Relaxed structures: Zr2WTi2C5

Hydrostatic pressure was applied to Zr2WTi2C5. The atoms and the lattice relaxed at each pressure.

Zr2WTi2C5 (R-3m), relaxed in r2SCAN:
{"group": "R-3m", "cell": {"a": 3.172, "c": 77.749}, "sites": [["C", "6c", 0, 0, 0.0518], ["C", "6c", 0, 0, 0.1508], ["C", "6c", 0, 0, 0.2499], ["C", "6c", 0, 0, 0.3492], ["C", "6c", 0, 0, 0.448], ["Ti", "3a", 0, 0, 0], ["Ti", "3b", 0, 0, 0.5], ["Ti", "6c", 0, 0, 0.4008], ["W", "6c", 0, 0, 0.0992], ["Zr", "6c", 0, 0, 0.2002], ["Zr", "6c", 0, 0, 0.2997]]}

Zr2WTi2C5 (R-3m), relaxed in PBEsol:
{"group": "R-3m", "cell": {"a": 3.148, "c": 77.189}, "sites": [["C", "6c", 0, 0, 0.052], ["C", "6c", 0, 0, 0.1509], ["C", "6c", 0, 0, 0.25], ["C", "6c", 0, 0, 0.3491], ["C", "6c", 0, 0, 0.4482], ["Ti", "3a", 0, 0, 0], ["Ti", "3b", 0, 0, 0.5], ["Ti", "6c", 0, 0, 0.0993], ["W", "6c", 0, 0, 0.4009], ["Zr", "6c", 0, 0, 0.2003], ["Zr", "6c", 0, 0, 0.2998]]}

Zr2WTi2C5 (R-3m), relaxed in HSE06:
{"group": "R-3m", "cell": {"a": 3.156, "c": 77.34}, "sites": [["C", "6c", 0, 0, 0.0519], ["C", "6c", 0, 0, 0.1509], ["C", "6c", 0, 0, 0.2499], ["C", "6c", 0, 0, 0.3491], ["C", "6c", 0, 0, 0.4481], ["Ti", "3a", 0, 0, 0], ["Ti", "3b", 0, 0, 0.5], ["Ti", "6c", 0, 0, 0.4008], ["W", "6c", 0, 0, 0.0992], ["Zr", "6c", 0, 0, 0.2003], ["Zr", "6c", 0, 0, 0.2997]]}

Zr2WTi2C5 (R-3m), relaxed in HSE12s:
{"group": "R-3m", "cell": {"a": 3.151, "c": 77.23}, "sites": [["C", "6c", 0, 0, 0.0519], ["C", "6c", 0, 0, 0.1509], ["C", "6c", 0, 0, 0.2501], ["C", "6c", 0, 0, 0.3491], ["C", "6c", 0, 0, 0.4481], ["Ti", "3a", 0, 0, 0], ["Ti", "3b", 0, 0, 0.5], ["Ti", "6c", 0, 0, 0.0992], ["W", "6c", 0, 0, 0.4008], ["Zr", "6c", 0, 0, 0.2003], ["Zr", "6c", 0, 0, 0.2997]]}

Zr2WTi2C5 (R-3m), at 4 GPa, relaxed in r2SCAN:
{"group": "R-3m", "cell": {"a": 3.157, "c": 77.381}, "sites": [["C", "6c", 0, 0, 0.052], ["C", "6c", 0, 0, 0.1509], ["C", "6c", 0, 0, 0.2501], ["C", "6c", 0, 0, 0.3492], ["C", "6c", 0, 0, 0.4482], ["Ti", "3a", 0, 0, 0], ["Ti", "3b", 0, 0, 0.5], ["Ti", "6c", 0, 0, 0.0993], ["W", "6c", 0, 0, 0.4009], ["Zr", "6c", 0, 0, 0.2003], ["Zr", "6c", 0, 0, 0.2998]]}

Zr2WTi2C5 (R-3m), at 4 GPa, relaxed in PBEsol:
{"group": "R-3m", "cell": {"a": 3.133, "c": 76.831}, "sites": [["C", "6c", 0, 0, 0.0519], ["C", "6c", 0, 0, 0.1509], ["C", "6c", 0, 0, 0.2499], ["C", "6c", 0, 0, 0.3491], ["C", "6c", 0, 0, 0.4482], ["Ti", "3a", 0, 0, 0], ["Ti", "3b", 0, 0, 0.5], ["Ti", "6c", 0, 0, 0.0993], ["W", "6c", 0, 0, 0.4009], ["Zr", "6c", 0, 0, 0.2003], ["Zr", "6c", 0, 0, 0.2998]]}

Zr2WTi2C5 (R-3m), at 4 GPa, relaxed in HSE06:
{"group": "R-3m", "cell": {"a": 3.141, "c": 76.989}, "sites": [["C", "6c", 0, 0, 0.0519], ["C", "6c", 0, 0, 0.1509], ["C", "6c", 0, 0, 0.25], ["C", "6c", 0, 0, 0.3491], ["C", "6c", 0, 0, 0.4481], ["Ti", "3a", 0, 0, 0], ["Ti", "3b", 0, 0, 0.5], ["Ti", "6c", 0, 0, 0.0993], ["W", "6c", 0, 0, 0.4008], ["Zr", "6c", 0, 0, 0.2003], ["Zr", "6c", 0, 0, 0.2997]]}

Zr2WTi2C5 (R-3m), at 4 GPa, relaxed in HSE12s:
{"group": "R-3m", "cell": {"a": 3.137, "c": 76.887}, "sites": [["C", "6c", 0, 0, 0.0519], ["C", "6c", 0, 0, 0.1509], ["C", "6c", 0, 0, 0.25], ["C", "6c", 0, 0, 0.3491], ["C", "6c", 0, 0, 0.4481], ["Ti", "3a", 0, 0, 0], ["Ti", "3b", 0, 0, 0.5], ["Ti", "6c", 0, 0, 0.4007], ["W", "6c", 0, 0, 0.0992], ["Zr", "6c", 0, 0, 0.2003], ["Zr", "6c", 0, 0, 0.2997]]}

Zr2WTi2C5 (R-3m), at 8 GPa, relaxed in r2SCAN:
{"group": "R-3m", "cell": {"a": 3.142, "c": 77.037}, "sites": [["C", "6c", 0, 0, 0.052], ["C", "6c", 0, 0, 0.1509], ["C", "6c", 0, 0, 0.25], ["C", "6c", 0, 0, 0.3491], ["C", "6c", 0, 0, 0.4482], ["Ti", "3a", 0, 0, 0], ["Ti", "3b", 0, 0, 0.5], ["Ti", "6c", 0, 0, 0.0993], ["W", "6c", 0, 0, 0.4009], ["Zr", "6c", 0, 0, 0.2003], ["Zr", "6c", 0, 0, 0.2998]]}

Zr2WTi2C5 (R-3m), at 8 GPa, relaxed in PBEsol:
{"group": "R-3m", "cell": {"a": 3.119, "c": 76.494}, "sites": [["C", "6c", 0, 0, 0.0518], ["C", "6c", 0, 0, 0.1509], ["C", "6c", 0, 0, 0.2501], ["C", "6c", 0, 0, 0.349], ["C", "6c", 0, 0, 0.4481], ["Ti", "3a", 0, 0, 0], ["Ti", "3b", 0, 0, 0.5], ["Ti", "6c", 0, 0, 0.4007], ["W", "6c", 0, 0, 0.0991], ["Zr", "6c", 0, 0, 0.2002], ["Zr", "6c", 0, 0, 0.2997]]}

Zr2WTi2C5 (R-3m), at 8 GPa, relaxed in HSE06:
{"group": "R-3m", "cell": {"a": 3.128, "c": 76.653}, "sites": [["C", "6c", 0, 0, 0.0518], ["C", "6c", 0, 0, 0.1509], ["C", "6c", 0, 0, 0.25], ["C", "6c", 0, 0, 0.3491], ["C", "6c", 0, 0, 0.4481], ["Ti", "3a", 0, 0, 0], ["Ti", "3b", 0, 0, 0.5], ["Ti", "6c", 0, 0, 0.4007], ["W", "6c", 0, 0, 0.0992], ["Zr", "6c", 0, 0, 0.2002], ["Zr", "6c", 0, 0, 0.2997]]}

Zr2WTi2C5 (R-3m), at 8 GPa, relaxed in HSE12s:
{"group": "R-3m", "cell": {"a": 3.123, "c": 76.567}, "sites": [["C", "6c", 0, 0, 0.0519], ["C", "6c", 0, 0, 0.1509], ["C", "6c", 0, 0, 0.25], ["C", "6c", 0, 0, 0.3491], ["C", "6c", 0, 0, 0.4481], ["Ti", "3a", 0, 0, 0], ["Ti", "3b", 0, 0, 0.5], ["Ti", "6c", 0, 0, 0.4007], ["W", "6c", 0, 0, 0.0992], ["Zr", "6c", 0, 0, 0.2003], ["Zr", "6c", 0, 0, 0.2997]]}

Zr2WTi2C5 (R-3m), at 12 GPa, relaxed in r2SCAN:
{"group": "R-3m", "cell": {"a": 3.128, "c": 76.71}, "sites": [["C", "6c", 0, 0, 0.052], ["C", "6c", 0, 0, 0.1509], ["C", "6c", 0, 0, 0.25], ["C", "6c", 0, 0, 0.3491], ["C", "6c", 0, 0, 0.4482], ["Ti", "3a", 0, 0, 0], ["Ti", "3b", 0, 0, 0.5], ["Ti", "6c", 0, 0, 0.0993], ["W", "6c", 0, 0, 0.4009], ["Zr", "6c", 0, 0, 0.2003], ["Zr", "6c", 0, 0, 0.2998]]}

Zr2WTi2C5 (R-3m), at 12 GPa, relaxed in PBEsol:
{"group": "R-3m", "cell": {"a": 3.105, "c": 76.175}, "sites": [["C", "6c", 0, 0, 0.0519], ["C", "6c", 0, 0, 0.151], ["C", "6c", 0, 0, 0.2498], ["C", "6c", 0, 0, 0.349], ["C", "6c", 0, 0, 0.4482], ["Ti", "3a", 0, 0, 0], ["Ti", "3b", 0, 0, 0.5], ["Ti", "6c", 0, 0, 0.0994], ["W", "6c", 0, 0, 0.401], ["Zr", "6c", 0, 0, 0.2003], ["Zr", "6c", 0, 0, 0.2998]]}

Zr2WTi2C5 (R-3m), at 12 GPa, relaxed in HSE06:
{"group": "R-3m", "cell": {"a": 3.114, "c": 76.339}, "sites": [["C", "6c", 0, 0, 0.0519], ["C", "6c", 0, 0, 0.1509], ["C", "6c", 0, 0, 0.2499], ["C", "6c", 0, 0, 0.3491], ["C", "6c", 0, 0, 0.4482], ["Ti", "3a", 0, 0, 0], ["Ti", "3b", 0, 0, 0.5], ["Ti", "6c", 0, 0, 0.0993], ["W", "6c", 0, 0, 0.4008], ["Zr", "6c", 0, 0, 0.2003], ["Zr", "6c", 0, 0, 0.2998]]}

Zr2WTi2C5 (R-3m), at 12 GPa, relaxed in HSE12s:
{"group": "R-3m", "cell": {"a": 3.111, "c": 76.261}, "sites": [["C", "6c", 0, 0, 0.0519], ["C", "6c", 0, 0, 0.1509], ["C", "6c", 0, 0, 0.2499], ["C", "6c", 0, 0, 0.3491], ["C", "6c", 0, 0, 0.4481], ["Ti", "3a", 0, 0, 0], ["Ti", "3b", 0, 0, 0.5], ["Ti", "6c", 0, 0, 0.0993], ["W", "6c", 0, 0, 0.4008], ["Zr", "6c", 0, 0, 0.2003], ["Zr", "6c", 0, 0, 0.2998]]}

Zr2WTi2C5 (R-3m), at 16 GPa, relaxed in r2SCAN:
{"group": "R-3m", "cell": {"a": 3.115, "c": 76.4}, "sites": [["C", "6c", 0, 0, 0.0519], ["C", "6c", 0, 0, 0.1509], ["C", "6c", 0, 0, 0.2499], ["C", "6c", 0, 0, 0.3491], ["C", "6c", 0, 0, 0.4482], ["Ti", "3a", 0, 0, 0], ["Ti", "3b", 0, 0, 0.5], ["Ti", "6c", 0, 0, 0.0993], ["W", "6c", 0, 0, 0.4009], ["Zr", "6c", 0, 0, 0.2003], ["Zr", "6c", 0, 0, 0.2998]]}

Zr2WTi2C5 (R-3m), at 16 GPa, relaxed in PBEsol:
{"group": "R-3m", "cell": {"a": 3.093, "c": 75.872}, "sites": [["C", "6c", 0, 0, 0.0519], ["C", "6c", 0, 0, 0.151], ["C", "6c", 0, 0, 0.2498], ["C", "6c", 0, 0, 0.349], ["C", "6c", 0, 0, 0.4482], ["Ti", "3a", 0, 0, 0], ["Ti", "3b", 0, 0, 0.5], ["Ti", "6c", 0, 0, 0.0994], ["W", "6c", 0, 0, 0.401], ["Zr", "6c", 0, 0, 0.2002], ["Zr", "6c", 0, 0, 0.2998]]}

Zr2WTi2C5 (R-3m), at 16 GPa, relaxed in HSE06:
{"group": "R-3m", "cell": {"a": 3.102, "c": 76.042}, "sites": [["C", "6c", 0, 0, 0.0519], ["C", "6c", 0, 0, 0.1509], ["C", "6c", 0, 0, 0.2499], ["C", "6c", 0, 0, 0.349], ["C", "6c", 0, 0, 0.4482], ["Ti", "3a", 0, 0, 0], ["Ti", "3b", 0, 0, 0.5], ["Ti", "6c", 0, 0, 0.0993], ["W", "6c", 0, 0, 0.4009], ["Zr", "6c", 0, 0, 0.2003], ["Zr", "6c", 0, 0, 0.2998]]}

Zr2WTi2C5 (R-3m), at 16 GPa, relaxed in HSE12s:
{"group": "R-3m", "cell": {"a": 3.099, "c": 75.969}, "sites": [["C", "6c", 0, 0, 0.0519], ["C", "6c", 0, 0, 0.151], ["C", "6c", 0, 0, 0.2499], ["C", "6c", 0, 0, 0.349], ["C", "6c", 0, 0, 0.4481], ["Ti", "3a", 0, 0, 0], ["Ti", "3b", 0, 0, 0.5], ["Ti", "6c", 0, 0, 0.0993], ["W", "6c", 0, 0, 0.4009], ["Zr", "6c", 0, 0, 0.2003], ["Zr", "6c", 0, 0, 0.2998]]}
